Crystal record: PdAgCu2 (P4/mmm)

This crystal was built from AuAgCu2 (P4/mmm; itself made from AuCu3 by substitution) by replacing Au by Pd.

Structure relaxed by PBEsol in the program VASP. Relaxed separately: the machine-learned potential PET-OMAD-S.

Computing times, on virtual CPUs of a shared server
Method | k-points | One run
PBEsol (VASP) | 10×10×11 | 74 s on 1 CPU
PET-OMAD-S | n/a | under 1 s on 1 CPU
One run is the wall time to compute the 4-atom cell from scratch, at fixed geometry with those k-points, plus any analysis of its bands, orbitals and charges, which differs between methods.

The density of states is a broadened average over interpolated bands, and can be 20% or more from the value at the Fermi level itself. In a related crystal, the mean Fermi velocity still moved on a denser k-mesh. The Fermi velocity is from interpolated bands, which at times puts it 10 to 20% too low.

The crystal is tetragonal (P4/mmm). Its primitive cell in extended XYZ format, in Å:
4
Lattice="3.9335 0 0 0 3.9335 0 0 0 3.4848" pbc="T T T"
Cu 1.967 0 1.742
Cu 0 1.967 1.742
Ag 1.967 1.967 0
Pd 0 0 0

Property | PBEsol | PET-OMAD-S
Formation energy (eV/atom) | −0.040 | −0.031
Volume per atom (Å³) | 13.48 | 13.48
Bulk modulus (GPa) | n/a | 149
Density of states at E_F (states/eV per atom) | 0.29 | n/a
Highest phonon at Γ (cm⁻¹) | n/a | 224
Mean Fermi velocity (10⁵ m/s) | 8.3 | n/a

It has no band gap in PBEsol.

At 0 K, local-orbital PBE in the program SIESTA finds no imaginary vibration at the zone centre, though PET-OMAD-S finds a vibration that is very soft or unstable.